Relaxed structures: Cd3ZnSeTe3

In Cd3ZnSeTe3, one Te atom in 12 (next to 1 Cd and 3 Zn) was replaced by P, As or Sb. All runs used one cell of 32 atoms, in which the atoms and the lattice relaxed.

P substituting for Te (next to 1 Cd and 3 Zn) in Cd3ZnSeTe3 (R3m), 1 in 12, relaxed in r2SCAN (VASP):
{"group": "R3m", "cell": {"a": 8.84, "c": 44.218}, "sites": [["Cd", "3a", 0, 0, 0.5018], ["Cd", "3a", 0, 0, 0.7444], ["Cd", "3a", 0, 0, 0.9937], ["Cd", "9b", 0.0018, 0.5009, 0.5005], ["Cd", "9b", 0.0036, 0.5018, 0.9999], ["Cd", "9b", 0.1669, 0.3337, 0.0778], ["P", "3a", 0, 0, 0.9366], ["Se", "3a", 0, 0, 0.6852], ["Se", "9b", 0.0045, 0.5022, 0.6852], ["Te", "3a", 0, 0, 0.1926], ["Te", "3a", 0, 0, 0.4379], ["Te", "9b", 0.0001, 0.5001, 0.4372], ["Te", "9b", 0.1677, 0.3354, 0.5269], ["Te", "9b", 0.1683, 0.3367, 0.2693], ["Zn", "3a", 0, 0, 0.2534], ["Zn", "9b", 0.1854, 0.3709, 0.5879]]}

P substituting for Te (next to 1 Cd and 3 Zn) in Cd3ZnSeTe3 (R3m), 1 in 12, relaxed in PBEsol (VASP):
{"group": "R3m", "cell": {"a": 8.763, "c": 43.797}, "sites": [["Cd", "3a", 0, 0, 0.0016], ["Cd", "3a", 0, 0, 0.2444], ["Cd", "3a", 0, 0, 0.4939], ["Cd", "9b", 0.0018, 0.5009, 0.0006], ["Cd", "9b", 0.0035, 0.5018, 0.4998], ["Cd", "9b", 0.1668, 0.3337, 0.5778], ["P", "3a", 0, 0, 0.4366], ["Se", "3a", 0, 0, 0.1851], ["Se", "9b", 0.0047, 0.5024, 0.1851], ["Te", "3a", 0, 0, 0.6927], ["Te", "3a", 0, 0, 0.9378], ["Te", "9b", 0.0001, 0.5001, 0.9372], ["Te", "9b", 0.1675, 0.335, 0.027], ["Te", "9b", 0.1688, 0.3375, 0.7692], ["Zn", "3a", 0, 0, 0.7536], ["Zn", "9b", 0.1849, 0.3698, 0.088]]}

As substituting for Te (next to 1 Cd and 3 Zn) in Cd3ZnSeTe3 (R3m), 1 in 12, relaxed in r2SCAN (VASP):
{"group": "R3m", "cell": {"a": 8.87, "c": 44.214}, "sites": [["As", "3a", 0, 0, 0.4365], ["Cd", "3a", 0, 0, 0.0011], ["Cd", "3a", 0, 0, 0.2446], ["Cd", "3a", 0, 0, 0.4954], ["Cd", "9b", 0.0014, 0.5007, 0.0006], ["Cd", "9b", 0.0032, 0.5016, 0.5002], ["Cd", "9b", 0.1667, 0.3334, 0.5782], ["Se", "3a", 0, 0, 0.1853], ["Se", "9b", 0.003, 0.5015, 0.1855], ["Te", "3a", 0, 0, 0.6924], ["Te", "3a", 0, 0, 0.9375], ["Te", "9b", 0.0003, 0.5001, 0.9371], ["Te", "9b", 0.167, 0.3341, 0.0264], ["Te", "9b", 0.1679, 0.3358, 0.7695], ["Zn", "3a", 0, 0, 0.7532], ["Zn", "9b", 0.1805, 0.3611, 0.0872]]}

As substituting for Te (next to 1 Cd and 3 Zn) in Cd3ZnSeTe3 (R3m), 1 in 12, relaxed in PBEsol (VASP):
{"group": "R3m", "cell": {"a": 8.794, "c": 43.809}, "sites": [["As", "3a", 0, 0, 0.0636], ["Cd", "3a", 0, 0, 0.0045], ["Cd", "3a", 0, 0, 0.2553], ["Cd", "3a", 0, 0, 0.499], ["Cd", "9b", 0.1667, 0.3334, 0.5885], ["Cd", "9b", 0.1675, 0.335, 0.8327], ["Cd", "9b", 0.1683, 0.3365, 0.3332], ["Se", "3a", 0, 0, 0.3148], ["Se", "9b", 0.1683, 0.3366, 0.6479], ["Te", "3a", 0, 0, 0.5626], ["Te", "3a", 0, 0, 0.8076], ["Te", "9b", 0.0003, 0.5001, 0.8069], ["Te", "9b", 0.003, 0.5015, 0.0639], ["Te", "9b", 0.1668, 0.3336, 0.8962], ["Zn", "3a", 0, 0, 0.7469], ["Zn", "9b", 0.0262, 0.5131, 0.746]]}

Sb substituting for Te (next to 1 Cd and 3 Zn) in Cd3ZnSeTe3 (R3m), 1 in 12, spin-polarized, relaxed in r2SCAN (VASP):
{"group": "R3m", "cell": {"a": 8.922, "c": 44.376}, "sites": [["Cd", "3a", 0, 0, 0.4995], ["Cd", "3a", 0, 0, 0.7453], ["Cd", "3a", 0, 0, 0.9986], ["Cd", "9b", 0.0008, 0.5004, 0.5007], ["Cd", "9b", 0.001, 0.5005, 0.7456], ["Cd", "9b", 0.0024, 0.5012, 0.001], ["Sb", "3a", 0, 0, 0.9365], ["Se", "3a", 0, 0, 0.6857], ["Se", "9b", 0.0003, 0.5001, 0.6863], ["Te", "3a", 0, 0, 0.192], ["Te", "3a", 0, 0, 0.4366], ["Te", "9b", 0.0006, 0.5003, 0.4372], ["Te", "9b", 0.0025, 0.5012, 0.192], ["Te", "9b", 0.167, 0.3341, 0.2699], ["Zn", "3a", 0, 0, 0.252], ["Zn", "9b", 0.17, 0.34, 0.5852]]}

Sb substituting for Te (next to 1 Cd and 3 Zn) in Cd3ZnSeTe3 (R3m), 1 in 12, spin-polarized, relaxed in PBEsol (VASP):
{"group": "R3m", "cell": {"a": 8.846, "c": 43.925}, "sites": [["Cd", "3a", 0, 0, 0.0013], ["Cd", "3a", 0, 0, 0.2548], ["Cd", "3a", 0, 0, 0.5005], ["Cd", "9b", 0.1672, 0.3344, 0.5877], ["Cd", "9b", 0.1672, 0.3344, 0.8326], ["Cd", "9b", 0.1679, 0.3357, 0.3325], ["Sb", "3a", 0, 0, 0.0635], ["Se", "3a", 0, 0, 0.3145], ["Se", "9b", 0.1669, 0.3338, 0.6472], ["Te", "3a", 0, 0, 0.5634], ["Te", "3a", 0, 0, 0.808], ["Te", "9b", 0.0012, 0.5006, 0.0635], ["Te", "9b", 0.167, 0.334, 0.8961], ["Te", "9b", 0.1679, 0.3359, 0.1413], ["Zn", "3a", 0, 0, 0.7478], ["Zn", "9b", 0.0073, 0.5037, 0.7478]]}
